Relaxed structures: Co2Pt2GeSi3

In Co2Pt2GeSi3, every Pt atom was replaced by Ni or Pd. Each began in the structure of Co2Pt2GeSi3, and the atoms and the lattice relaxed within its symmetry.

Co2Pt2GeSi3 (Pm), relaxed in PBEsol (VASP):
{"group": "Pm", "cell": {"a": 5.262, "b": 3.448, "c": 5.921, "beta": 90.68}, "sites": [["Co", "1a", 0.5077, 0, 0.3105], ["Co", "1b", 0.4954, 0.5, 0.6949], ["Ge", "1b", 0.3423, 0.5, 0.0842], ["Pt", "1a", 0.9962, 0, 0.2047], ["Pt", "1b", 0.9939, 0.5, 0.7926], ["Si", "1a", 0.2122, 0, 0.5798], ["Si", "1a", 0.6639, 0, 0.9129], ["Si", "1b", 0.7884, 0.5, 0.4205]]}

Co2Ni2GeSi3 (Pm), relaxed in PBEsol (VASP):
{"group": "Pm", "cell": {"a": 5.228, "b": 3.14, "c": 5.818, "beta": 90.31}, "sites": [["Co", "1a", 0.5107, 0, 0.3116], ["Co", "1b", 0.4972, 0.5, 0.6922], ["Ge", "1b", 0.3196, 0.5, 0.072], ["Ni", "1a", 0.9984, 0, 0.1968], ["Ni", "1b", 0.9904, 0.5, 0.8009], ["Si", "1a", 0.1965, 0, 0.5719], ["Si", "1a", 0.681, 0, 0.926], ["Si", "1b", 0.8061, 0.5, 0.4286]]}

Co2Pd2GeSi3 (Pm), relaxed in PBEsol (VASP):
{"group": "Pm", "cell": {"a": 5.39, "b": 3.302, "c": 5.961, "beta": 90.9}, "sites": [["Co", "1a", 0.5099, 0, 0.3136], ["Co", "1b", 0.4956, 0.5, 0.6917], ["Ge", "1b", 0.3397, 0.5, 0.0782], ["Pd", "1a", 0.9968, 0, 0.1996], ["Pd", "1b", 0.993, 0.5, 0.7978], ["Si", "1a", 0.2145, 0, 0.5735], ["Si", "1a", 0.6635, 0, 0.9189], ["Si", "1b", 0.7871, 0.5, 0.4268]]}

Co2Ni2GeSi3 (Pm), held on the lattice of Co2Pt2GeSi3, relaxed in PBEsol (VASP):
{"group": "Pm", "cell": {"a": 5.262, "b": 3.448, "c": 5.921, "beta": 90.68}, "sites": [["Co", "1a", 0.5093, 0, 0.3077], ["Co", "1b", 0.4986, 0.5, 0.6963], ["Ge", "1b", 0.3184, 0.5, 0.0796], ["Ni", "1a", 0.9977, 0, 0.207], ["Ni", "1b", 0.9921, 0.5, 0.7899], ["Si", "1a", 0.205, 0, 0.5814], ["Si", "1a", 0.6816, 0, 0.9189], ["Si", "1b", 0.7973, 0.5, 0.4191]]}
